Relaxed structures: Al6As5Sb

In Al6As5Sb, one Al atom in 24 (site 6 of 6) was replaced by Si, Ti or Hg. All runs used one cell of 48 atoms, in which the atoms and the lattice relaxed.

Al6As5Sb (P3m1), relaxed in r2SCAN+D3(BJ):
{"group": "P3m1", "cell": {"a": 4.055, "c": 19.879}, "sites": [["Al", "1a", 0, 0, 0.3315], ["Al", "1a", 0, 0, 0.8432], ["Al", "1b", "1/3", "2/3", 0.1686], ["Al", "1b", "1/3", "2/3", 0.6573], ["Al", "1c", "2/3", "1/3", 0.0056], ["Al", "1c", "2/3", "1/3", 0.4944], ["As", "1a", 0, 0, 0.4547], ["As", "1a", 0, 0, 0.9662], ["As", "1b", "1/3", "2/3", 0.2918], ["As", "1c", "2/3", "1/3", 0.1289], ["As", "1c", "2/3", "1/3", 0.6177], ["Sb", "1b", "1/3", "2/3", 0.7902]]}

Si substituting for Al (site 6 of 6) in Al6As5Sb (P3m1), 1 in 24, relaxed in r2SCAN:
{"group": "P3m1", "cell": {"a": 8.145, "c": 19.9}, "sites": [["Al", "1a", 0, 0, 0.6569], ["Al", "1b", "1/3", "2/3", 0.3319], ["Al", "1b", "1/3", "2/3", 0.8447], ["Al", "1c", "2/3", "1/3", 0.0053], ["Al", "1c", "2/3", "1/3", 0.4931], ["Al", "3d", 0.0002, 0.5001, 0.6571], ["Al", "3d", 0.1652, 0.3305, 0.0057], ["Al", "3d", 0.1667, 0.3333, 0.494], ["Al", "3d", 0.3333, 0.1667, 0.8428], ["Al", "3d", 0.3355, 0.1677, 0.3305], ["Al", "3d", 0.502, 0.004, 0.1697], ["As", "1a", 0, 0, 0.289], ["As", "1b", "1/3", "2/3", 0.4548], ["As", "1b", "1/3", "2/3", 0.9692], ["As", "1c", "2/3", "1/3", 0.1286], ["As", "1c", "2/3", "1/3", 0.6171], ["As", "3d", 0.0007, 0.5003, 0.2921], ["As", "3d", 0.1646, 0.3291, 0.1304], ["As", "3d", 0.1666, 0.3333, 0.6175], ["As", "3d", 0.3319, 0.166, 0.4538], ["As", "3d", 0.3335, 0.1668, 0.9663], ["Sb", "1a", 0, 0, 0.7901], ["Sb", "3d", 0.0011, 0.5005, 0.7905], ["Si", "1a", 0, 0, 0.1686]]}

Si substituting for Al (site 6 of 6) in Al6As5Sb (P3m1), 1 in 24, relaxed in PBEsol:
{"group": "P3m1", "cell": {"a": 8.136, "c": 19.864}, "sites": [["Al", "1a", 0, 0, 0.6569], ["Al", "1b", "1/3", "2/3", 0.3319], ["Al", "1b", "1/3", "2/3", 0.845], ["Al", "1c", "2/3", "1/3", 0.0051], ["Al", "1c", "2/3", "1/3", 0.4929], ["Al", "3d", 0.0001, 0.5001, 0.657], ["Al", "3d", 0.1651, 0.3302, 0.0057], ["Al", "3d", 0.1667, 0.3333, 0.494], ["Al", "3d", 0.3334, 0.1667, 0.8426], ["Al", "3d", 0.3353, 0.1676, 0.3304], ["Al", "3d", 0.5019, 0.0039, 0.1696], ["As", "1a", 0, 0, 0.2891], ["As", "1b", "1/3", "2/3", 0.455], ["As", "1b", "1/3", "2/3", 0.9697], ["As", "1c", "2/3", "1/3", 0.1286], ["As", "1c", "2/3", "1/3", 0.6171], ["As", "3d", 0.0008, 0.5004, 0.2922], ["As", "3d", 0.1643, 0.3287, 0.1304], ["As", "3d", 0.1667, 0.3333, 0.6176], ["As", "3d", 0.3318, 0.1659, 0.4538], ["As", "3d", 0.3336, 0.1668, 0.9662], ["Sb", "1a", 0, 0, 0.7899], ["Sb", "3d", 0.0014, 0.5007, 0.7904], ["Si", "1a", 0, 0, 0.1686]]}

Si substituting for Al (site 6 of 6) in Al6As5Sb (P3m1), 1 in 24, relaxed in r2SCAN+D3(BJ):
{"group": "P3m1", "cell": {"a": 8.107, "c": 19.808}, "sites": [["Al", "1a", 0, 0, 0.6568], ["Al", "1b", "1/3", "2/3", 0.3318], ["Al", "1b", "1/3", "2/3", 0.8449], ["Al", "1c", "2/3", "1/3", 0.0052], ["Al", "1c", "2/3", "1/3", 0.493], ["Al", "3d", 0.0002, 0.5001, 0.657], ["Al", "3d", 0.1652, 0.3304, 0.0058], ["Al", "3d", 0.1667, 0.3333, 0.494], ["Al", "3d", 0.3334, 0.1667, 0.8428], ["Al", "3d", 0.3354, 0.1677, 0.3305], ["Al", "3d", 0.502, 0.004, 0.1696], ["As", "1a", 0, 0, 0.289], ["As", "1b", "1/3", "2/3", 0.4548], ["As", "1b", "1/3", "2/3", 0.9694], ["As", "1c", "2/3", "1/3", 0.1286], ["As", "1c", "2/3", "1/3", 0.617], ["As", "3d", 0.0007, 0.5003, 0.2921], ["As", "3d", 0.1645, 0.3291, 0.1305], ["As", "3d", 0.1666, 0.3333, 0.6175], ["As", "3d", 0.3319, 0.166, 0.4538], ["As", "3d", 0.3335, 0.1667, 0.9663], ["Sb", "1a", 0, 0, 0.79], ["Sb", "3d", 0.0012, 0.5006, 0.7904], ["Si", "1a", 0, 0, 0.1686]]}

Ti substituting for Al (site 6 of 6) in Al6As5Sb (P3m1), 1 in 24, spin-polarized, relaxed in r2SCAN:
{"group": "P3m1", "cell": {"a": 8.161, "c": 19.998}, "sites": [["Al", "1a", 0, 0, 0.6575], ["Al", "1b", "1/3", "2/3", 0.3316], ["Al", "1b", "1/3", "2/3", 0.8418], ["Al", "1c", "2/3", "1/3", 0.0055], ["Al", "1c", "2/3", "1/3", 0.4954], ["Al", "3d", 0.0001, 0.5, 0.6574], ["Al", "3d", 0.0003, 0.5001, 0.1682], ["Al", "3d", 0.1668, 0.3335, 0.4946], ["Al", "3d", 0.1672, 0.3345, 0.0046], ["Al", "3d", 0.3334, 0.1667, 0.8429], ["Al", "3d", 0.3354, 0.1677, 0.3325], ["As", "1a", 0, 0, 0.2952], ["As", "1b", "1/3", "2/3", 0.4548], ["As", "1b", "1/3", "2/3", 0.9644], ["As", "1c", "2/3", "1/3", 0.1288], ["As", "1c", "2/3", "1/3", 0.6183], ["As", "3d", 0, 0.5, 0.2918], ["As", "3d", 0.1667, 0.3333, 0.6178], ["As", "3d", 0.1684, 0.3369, 0.1278], ["As", "3d", 0.3336, 0.1668, 0.9658], ["As", "3d", 0.3342, 0.1671, 0.4555], ["Sb", "1a", 0, 0, 0.7903], ["Sb", "3d", 0.5002, 0.0005, 0.7901], ["Ti", "1a", 0, 0, 0.1696]]}

Ti substituting for Al (site 6 of 6) in Al6As5Sb (P3m1), 1 in 24, spin-polarized, relaxed in PBEsol:
{"group": "P3m1", "cell": {"a": 8.15, "c": 19.955}, "sites": [["Al", "1a", 0, 0, 0.6574], ["Al", "1b", "1/3", "2/3", 0.3315], ["Al", "1b", "1/3", "2/3", 0.8421], ["Al", "1c", "2/3", "1/3", 0.0055], ["Al", "1c", "2/3", "1/3", 0.4952], ["Al", "3d", 0.0001, 0.5, 0.1681], ["Al", "3d", 0.0002, 0.5001, 0.6574], ["Al", "3d", 0.1668, 0.3335, 0.4945], ["Al", "3d", 0.167, 0.334, 0.0048], ["Al", "3d", 0.3334, 0.1667, 0.8429], ["Al", "3d", 0.3358, 0.1679, 0.3322], ["As", "1a", 0, 0, 0.2947], ["As", "1b", "1/3", "2/3", 0.4548], ["As", "1b", "1/3", "2/3", 0.965], ["As", "1c", "2/3", "1/3", 0.1288], ["As", "1c", "2/3", "1/3", 0.6183], ["As", "3d", 0.0002, 0.5001, 0.2917], ["As", "3d", 0.1666, 0.3333, 0.6178], ["As", "3d", 0.167, 0.334, 0.1282], ["As", "3d", 0.3337, 0.1668, 0.9659], ["As", "3d", 0.3341, 0.167, 0.4554], ["Sb", "1a", 0, 0, 0.7902], ["Sb", "3d", 0.5002, 0.0003, 0.79], ["Ti", "1a", 0, 0, 0.1701]]}

Ti substituting for Al (site 6 of 6) in Al6As5Sb (P3m1), 1 in 24, spin-polarized, relaxed in r2SCAN+D3(BJ):
{"group": "P3m1", "cell": {"a": 8.122, "c": 19.905}, "sites": [["Al", "1a", 0, 0, 0.6574], ["Al", "1b", "1/3", "2/3", 0.3315], ["Al", "1b", "1/3", "2/3", 0.8419], ["Al", "1c", "2/3", "1/3", 0.0056], ["Al", "1c", "2/3", "1/3", 0.4954], ["Al", "3d", 0.0001, 0.5, 0.6573], ["Al", "3d", 0.0002, 0.5001, 0.1682], ["Al", "3d", 0.1668, 0.3335, 0.4945], ["Al", "3d", 0.1672, 0.3345, 0.0046], ["Al", "3d", 0.3334, 0.1667, 0.843], ["Al", "3d", 0.3356, 0.1678, 0.3325], ["As", "1a", 0, 0, 0.2954], ["As", "1b", "1/3", "2/3", 0.4547], ["As", "1b", "1/3", "2/3", 0.9645], ["As", "1c", "2/3", "1/3", 0.1288], ["As", "1c", "2/3", "1/3", 0.6183], ["As", "3d", 0.0001, 0.5, 0.2917], ["As", "3d", 0.1667, 0.3333, 0.6178], ["As", "3d", 0.1684, 0.3368, 0.1278], ["As", "3d", 0.3336, 0.1668, 0.9659], ["As", "3d", 0.3342, 0.1671, 0.4555], ["Sb", "1a", 0, 0, 0.7902], ["Sb", "3d", 0.5003, 0.0005, 0.7899], ["Ti", "1a", 0, 0, 0.1698]]}

Hg substituting for Al (site 6 of 6) in Al6As5Sb (P3m1), 1 in 24, relaxed in r2SCAN:
{"group": "P3m1", "cell": {"a": 8.144, "c": 20.119}, "sites": [["Al", "1a", 0, 0, 0.6562], ["Al", "1b", "1/3", "2/3", 0.3309], ["Al", "1b", "1/3", "2/3", 0.8419], ["Al", "1c", "2/3", "1/3", 0.0069], ["Al", "1c", "2/3", "1/3", 0.4958], ["Al", "3d", 0.001, 0.5005, 0.1688], ["Al", "3d", 0.1666, 0.3332, 0.4938], ["Al", "3d", 0.1686, 0.3372, 0.0055], ["Al", "3d", 0.3335, 0.1668, 0.8451], ["Al", "3d", 0.3336, 0.1668, 0.3329], ["Al", "3d", 0.5001, 0.0001, 0.6561], ["As", "1a", 0, 0, 0.2999], ["As", "1b", "1/3", "2/3", 0.4542], ["As", "1b", "1/3", "2/3", 0.9622], ["As", "1c", "2/3", "1/3", 0.1291], ["As", "1c", "2/3", "1/3", 0.6181], ["As", "3d", 0.1668, 0.3335, 0.6171], ["As", "3d", 0.1744, 0.3487, 0.126], ["As", "3d", 0.3332, 0.1666, 0.9665], ["As", "3d", 0.3357, 0.1679, 0.4559], ["As", "3d", 0.5003, 0.0006, 0.2918], ["Hg", "1a", 0, 0, 0.1706], ["Sb", "1a", 0, 0, 0.7895], ["Sb", "3d", 0.5009, 0.0017, 0.7887]]}

Hg substituting for Al (site 6 of 6) in Al6As5Sb (P3m1), 1 in 24, relaxed in PBEsol:
{"group": "P3m1", "cell": {"a": 8.132, "c": 20.092}, "sites": [["Al", "1a", 0, 0, 0.6562], ["Al", "1b", "1/3", "2/3", 0.3308], ["Al", "1b", "1/3", "2/3", 0.8418], ["Al", "1c", "2/3", "1/3", 0.0069], ["Al", "1c", "2/3", "1/3", 0.4958], ["Al", "3d", 0.0011, 0.5006, 0.1688], ["Al", "3d", 0.1666, 0.3332, 0.4937], ["Al", "3d", 0.1687, 0.3373, 0.0056], ["Al", "3d", 0.3334, 0.1667, 0.8452], ["Al", "3d", 0.3337, 0.1668, 0.3328], ["Al", "3d", 0.5, 0.0001, 0.6561], ["As", "1a", 0, 0, 0.2994], ["As", "1b", "1/3", "2/3", 0.4542], ["As", "1b", "1/3", "2/3", 0.9622], ["As", "1c", "2/3", "1/3", 0.1292], ["As", "1c", "2/3", "1/3", 0.6181], ["As", "3d", 0.1667, 0.3335, 0.617], ["As", "3d", 0.1734, 0.3469, 0.1264], ["As", "3d", 0.3331, 0.1666, 0.9668], ["As", "3d", 0.3357, 0.1679, 0.4558], ["As", "3d", 0.5003, 0.0006, 0.2918], ["Hg", "1a", 0, 0, 0.1707], ["Sb", "1a", 0, 0, 0.7892], ["Sb", "3d", 0.501, 0.002, 0.7885]]}

Hg substituting for Al (site 6 of 6) in Al6As5Sb (P3m1), 1 in 24, relaxed in r2SCAN+D3(BJ):
{"group": "P3m1", "cell": {"a": 8.105, "c": 20.029}, "sites": [["Al", "1a", 0, 0, 0.6561], ["Al", "1b", "1/3", "2/3", 0.3309], ["Al", "1b", "1/3", "2/3", 0.8419], ["Al", "1c", "2/3", "1/3", 0.007], ["Al", "1c", "2/3", "1/3", 0.4958], ["Al", "3d", 0.0009, 0.5004, 0.1689], ["Al", "3d", 0.1666, 0.3332, 0.4938], ["Al", "3d", 0.1686, 0.3372, 0.0054], ["Al", "3d", 0.3335, 0.1668, 0.8451], ["Al", "3d", 0.3337, 0.1669, 0.3329], ["Al", "3d", 0.5001, 0.0001, 0.656], ["As", "1a", 0, 0, 0.3], ["As", "1b", "1/3", "2/3", 0.4542], ["As", "1b", "1/3", "2/3", 0.9621], ["As", "1c", "2/3", "1/3", 0.1292], ["As", "1c", "2/3", "1/3", 0.6181], ["As", "3d", 0.1668, 0.3335, 0.6171], ["As", "3d", 0.1744, 0.3487, 0.126], ["As", "3d", 0.3333, 0.1666, 0.9666], ["As", "3d", 0.3357, 0.1679, 0.4559], ["As", "3d", 0.5003, 0.0006, 0.2919], ["Hg", "1a", 0, 0, 0.1707], ["Sb", "1a", 0, 0, 0.7893], ["Sb", "3d", 0.5009, 0.0019, 0.7886]]}
